Bi12ZrO20 (I23)

This crystal was derived from Bi12TiO20 (I23) by replacing Ti by Zr.

Structure relaxed by HSE06 in the program VASP. Also run on that structure: G0W0@PBEsol (VASP). Relaxed separately: r2SCAN (VASP) and the machine-learned potential MACE-MPA-0.

Computing times, on virtual CPUs of a shared Intel Xeon server
Method | k-points | One run
HSE06 (VASP) | 2×2×2 | 29 min on 16 CPUs
r2SCAN (VASP) | 3×3×3 | 4.5 min on 6 CPUs
MS1 (VASP) | 3×3×3 | 6.5 min on 4 CPUs
G0W0@PBEsol (VASP) | 2×2×2 | 28 min on 16 CPUs
MACE-MPA-0 | n/a | under 1 s on 1 CPU
One run is the wall time to compute the 33-atom cell from scratch, at fixed geometry with those k-points, plus any analysis of its bands, orbitals and charges, which differs between methods. Semilocal runs correct the energies, forces and stresses of HSE06 (VASP) for a coarse k-mesh, and a single run's time leaves them out.

The G0W0@PBEsol gap is rough, as its basis and k-mesh aren't fully converged. Spin-orbit coupling is left out of the properties listed below, though the crystal holds Bi. The HSE06 k-mesh is coarse, which can put its gap about 0.05 eV off.

data_Bi12ZrO20
_symmetry_space_group_name_H-M 'I23'
_symmetry_Int_Tables_number 197
_cell_length_a 10.283
_cell_length_b 10.283
_cell_length_c 10.283
_cell_angle_alpha 90
_cell_angle_beta 90
_cell_angle_gamma 90
loop_
_atom_site_label
_atom_site_fract_x
_atom_site_fract_y
_atom_site_fract_z
O1 0.3159 0.3159 0.3159
O2 0.1107 0.1107 0.1107
O3 0.0135 0.258 0.3658
Zr1 0 0 0
Bi1 0.0143 0.6808 0.1771

Zr has 4 O at 1.97 Å; Bi has 5 O at 2.06 to 2.60 Å.

Property | Method and value
Band gap (eV) | HSE06 gives 3.48, G0W0@PBEsol gives 3.10, r2SCAN gives 2.66
Formation energy (eV/atom) | HSE06 gives −1.362, r2SCAN gives −1.518, MACE-MPA-0 gives −1.545
Volume per atom (Å³) | HSE06 gives 16.47, r2SCAN gives 16.39, MACE-MPA-0 gives 16.97
Bulk modulus (GPa) | MACE-MPA-0 gives 42
Harmonic-mean electron mass (m_e) | r2SCAN gives 0.528
Harmonic-mean hole mass (m_e) | r2SCAN gives 0.94

In HSE06 the gap is indirect; the valence edge is mainly O p.

At 0 K, MACE-MPA-0 finds no imaginary vibration at the zone centre.